Relaxed structures: In5Ga3N8

In In5Ga3N8, one In atom in 10 (site 3 of 5) was replaced by Al or Zn. All runs used one cell of 32 atoms, in which the atoms and the lattice relaxed.

Al substituting for In (site 3 of 5) in In5Ga3N8 (Pm), 1 in 10, relaxed in r2SCAN:
32
Lattice="0 -6.7449 0 5.8685 -3.3725 -0.0086 -0.0161 3.3725 10.9812" pbc="T T T"
In 1.018 -1.686 0.015
N 3.796 -6.762 2.092
N 3.796 -3.356 2.092
N 1.074 -5.059 2.185
N 1.09 -1.686 2.204
Ga 1.992 -6.748 2.79
In 4.866 -5.059 2.798
Ga 1.992 -3.37 2.79
In 4.866 -8.431 2.869
N 2.086 -3.365 4.745
N 2.086 -0.007 4.745
N 4.777 -5.059 4.952
N 4.765 -1.686 5.038
In 1.023 -5.059 5.493
In 0.999 -1.686 5.521
Ga 3.869 -6.715 5.555
Ga 3.869 -3.403 5.555
N 3.836 -6.61 7.527
N 3.836 -3.507 7.527
N 1.083 1.686 7.632
N 0.919 -1.686 7.683
In 4.86 -1.686 8.144
Al 4.844 -5.059 8.157
Ga 1.948 -3.385 8.213
Ga 1.948 0.012 8.213
N 4.878 -5.059 10.052
N 1.937 -3.368 10.141
N 1.937 -0.005 10.141
N 4.893 -1.686 10.284
In 3.885 -3.402 10.931
In 0.952 -1.686 10.946
In 3.885 0.029 10.931

Al substituting for In (site 3 of 5) in In5Ga3N8 (Pm), 1 in 10, relaxed in PBEsol:
32
Lattice="0 -6.7332 0 5.8584 -3.3666 -0.0081 -0.0151 3.3666 10.9729" pbc="T T T"
In 1.016 -1.683 0.017
N 3.792 -6.749 2.091
N 3.792 -3.351 2.091
N 1.072 -5.05 2.181
N 1.087 -1.683 2.199
Ga 1.986 -6.736 2.787
In 4.861 -5.05 2.797
Ga 1.986 -3.364 2.787
In 4.86 -8.417 2.865
N 2.079 -3.359 4.741
N 2.079 -0.008 4.741
N 4.77 -5.05 4.948
N 4.758 -1.683 5.028
Ga 3.862 -6.705 5.549
In 1.019 -5.05 5.49
Ga 3.862 -3.395 5.549
In 0.996 -1.683 5.519
N 3.83 -6.602 7.521
N 3.83 -3.497 7.521
N 1.08 1.683 7.625
N 0.922 -1.683 7.677
Al 4.839 -5.05 8.15
In 4.852 -1.683 8.142
Ga 1.945 -3.377 8.206
Ga 1.945 0.01 8.206
N 4.873 -5.05 10.049
N 1.935 -3.361 10.136
N 1.935 -0.005 10.136
N 4.886 -1.683 10.276
In 3.88 -3.396 10.927
In 0.952 -1.683 10.943
In 3.88 0.03 10.927

Al substituting for In (site 3 of 5) in In5Ga3N8 (Pm), 1 in 10, relaxed in r2SCAN+D3(BJ)-ATM:
32
Lattice="0 -6.729 0 5.8554 -3.3645 -0.0088 -0.0164 3.3645 10.9573" pbc="T T T"
In 1.016 -1.682 0.015
N 3.788 -6.746 2.087
N 3.788 -3.347 2.087
N 1.071 -5.047 2.181
N 1.087 -1.682 2.199
Ga 1.986 -6.732 2.784
In 4.856 -5.047 2.792
Ga 1.986 -3.362 2.784
In 4.855 -8.411 2.864
N 2.082 -3.357 4.734
N 2.082 -0.007 4.734
N 4.766 -5.047 4.941
N 4.754 -1.682 5.028
Ga 3.86 -6.699 5.543
In 1.02 -5.047 5.481
Ga 3.86 -3.395 5.543
In 0.997 -1.682 5.509
N 3.827 -6.594 7.511
N 3.827 -3.499 7.511
N 1.08 1.682 7.615
N 0.917 -1.682 7.666
Al 4.833 -5.047 8.138
In 4.849 -1.682 8.126
Ga 1.943 -3.376 8.194
Ga 1.943 0.011 8.194
N 4.868 -5.047 10.029
N 1.932 -3.359 10.118
N 1.932 -0.005 10.118
N 4.883 -1.682 10.261
In 3.876 -3.394 10.907
In 0.949 -1.682 10.924
In 3.876 0.03 10.907

Zn substituting for In (site 3 of 5) in In5Ga3N8 (Pm), 1 in 10, relaxed in r2SCAN:
32
Lattice="0 -6.7364 0 5.8967 -3.3682 0.0009 0.0017 3.3682 11.0369" pbc="T T T"
In 1.021 -1.684 0.015
N 3.813 -6.743 2.119
N 3.813 -3.361 2.119
N 1.092 -5.052 2.2
N 1.095 -1.684 2.206
Ga 2.003 -6.738 2.812
In 4.899 -5.052 2.84
Ga 2.003 -3.367 2.812
In 4.9 -8.42 2.872
N 2.091 -3.36 4.76
N 2.091 -0.008 4.76
N 4.803 -5.052 4.992
N 4.802 -1.684 5.038
In 1.029 -5.052 5.524
Ga 3.879 -6.717 5.578
Ga 3.879 -3.387 5.578
In 1.004 -1.684 5.568
N 3.806 -3.428 7.525
N 3.806 0.06 7.525
N 1.045 -1.684 7.71
N 1.094 1.684 7.675
Zn 4.887 -5.052 8.212
In 4.89 -1.684 8.186
Ga 1.977 -3.367 8.25
Ga 1.977 -0.001 8.25
N 4.941 -5.052 10.226
N 1.978 -3.369 10.194
N 1.978 0.001 10.194
N 4.939 -1.684 10.332
In 3.922 -3.392 11.013
In 0.996 -1.684 11.022
In 3.922 0.024 11.013

Zn substituting for In (site 3 of 5) in In5Ga3N8 (Pm), 1 in 10, relaxed in PBEsol:
32
Lattice="0 -6.7222 0 5.8813 -3.3611 0.0012 0.0022 3.3611 11.0284" pbc="T T T"
In 1.018 -1.681 0.018
N 3.806 -6.729 2.116
N 3.806 -3.354 2.116
N 1.088 -5.042 2.195
N 1.092 -1.681 2.2
Ga 1.995 -6.724 2.809
In 4.889 -5.042 2.838
Ga 1.995 -3.36 2.809
In 4.889 -8.403 2.87
N 2.083 -3.352 4.757
N 2.083 -0.009 4.757
N 4.792 -5.042 4.985
N 4.79 -1.681 5.031
In 1.024 -5.042 5.523
Ga 3.87 -6.704 5.574
Ga 3.87 -3.38 5.574
In 1 -1.681 5.567
N 3.803 -3.426 7.522
N 3.803 0.065 7.522
N 1.035 -1.681 7.705
N 1.091 1.681 7.669
Zn 4.878 -5.042 8.205
Ga 1.972 -3.359 8.243
In 4.877 -1.681 8.182
Ga 1.972 -0.002 8.243
N 4.929 -5.042 10.21
N 1.973 -3.361 10.187
N 1.973 0 10.187
N 4.926 -1.681 10.322
In 3.913 -3.386 11.008
In 0.992 -1.681 11.019
In 3.913 0.025 11.008

Zn substituting for In (site 3 of 5) in In5Ga3N8 (Pm), 1 in 10, relaxed in r2SCAN+D3(BJ)-ATM:
32
Lattice="0 -6.7198 0 5.8835 -3.3599 0.0008 0.0015 3.3599 11.0131" pbc="T T T"
In 1.019 -1.68 0.017
N 3.805 -6.727 2.114
N 3.805 -3.353 2.114
N 1.089 -5.04 2.196
N 1.093 -1.68 2.201
Ga 1.998 -6.721 2.806
In 4.888 -5.04 2.834
Ga 1.998 -3.358 2.806
In 4.889 -8.4 2.867
N 2.087 -3.351 4.75
N 2.087 -0.009 4.75
N 4.793 -5.04 4.982
N 4.792 -1.68 5.029
In 1.026 -5.04 5.512
Ga 3.87 -6.701 5.566
Ga 3.87 -3.379 5.566
In 1.001 -1.68 5.556
N 3.797 -3.421 7.509
N 3.797 0.061 7.509
N 1.041 -1.68 7.694
N 1.092 1.68 7.659
Zn 4.877 -5.04 8.192
Ga 1.972 -3.359 8.232
In 4.879 -1.68 8.168
Ga 1.972 -0.001 8.232
N 4.931 -5.04 10.201
N 1.974 -3.361 10.171
N 1.974 0.001 10.171
N 4.928 -1.68 10.308
In 3.913 -3.384 10.989
In 0.994 -1.68 11
In 3.913 0.024 10.989
